Crystal record: In2CaGe (Fm-3m)

In2CaGe was modelled from Li2CaGe (Fm-3m) by replacing Li by In.

Our DFT code relaxed the cell in r2SCAN, with our DFT code's soft PAW datasets, plane waves to 500 eV, Gaussian smearing of 0.1 eV. A copy was also relaxed with the hybrid HSE06 (our DFT code), PBEsol (our DFT code) and the machine-learned potential PET-OMAD-S.

Computing times, on virtual CPUs of a shared AMD EPYC server
Method | k-points | One run
r2SCAN (our DFT code) | 11×11×11 | 25 s on 1 CPU
r2SCAN (VASP) | 11×11×11 | not given
PBEsol (our DFT code) | 11×11×11 | 16 s on 1 CPU
SCAN (GPAW) | 11×11×11 | not given
OFR2 (VASP) | 11×11×11 | not given
HSEsol (our DFT code) | 10×10×10 | 39 s on 8 CPUs
HSE06 (our DFT code) | 10×10×10 | 40 s on 8 CPUs
PET-OMAD-S | n/a | under 1 s on 1 CPU
One run is the wall time to compute the 4-atom cell from scratch, at fixed geometry with those k-points, plus any analysis of its bands, orbitals and charges, which differs between methods.

A machine-learned potential finds that this structure, once disturbed, distorts and gains at least 154 meV per atom. The Fermi velocity is from interpolated bands, which at times puts it 10 to 20% too low. HSE06 tends to make a metal's bands too wide and its moments too large, so a GGA is often nearer to measurement. The density of states is a broadened average over interpolated bands, and can be 20% or more from the value at the Fermi level itself.

{"space_group": "Fm-3m (No. 225)", "abc_angstrom": [7.408, 7.408, 7.408], "angles": [90, 90, 90], "sites": [["In", "8c", 0.25, 0.25, 0.25], ["Ca", "4a", 0, 0, 0], ["Ge", "4b", 0, 0, 0.5]]}

At 0 K, r2SCAN finds it unstable against strain.

Property | Method and value
Formation energy (eV/atom) | r2SCAN gives −0.116, HSE06 gives −0.087, PBEsol gives −0.162, PET-OMAD-S gives −0.140
Volume per atom (Å³) | r2SCAN gives 25.41, HSE06 gives 25.92, PBEsol gives 24.63, PET-OMAD-S gives 24.67
Density of states at E_F (states/eV per atom) | r2SCAN gives 0.33, HSE06 gives 0.28, PBEsol gives 0.34
Highest phonon at Γ (cm⁻¹) | HSE06 gives 165, PBEsol gives 168, PET-OMAD-S gives 167
Mean Fermi velocity (10⁵ m/s) | r2SCAN gives 10.2, HSE06 gives 10.7, PBEsol gives 9.7

It has no band gap in r2SCAN. It has none in HSEsol or HSE06 either.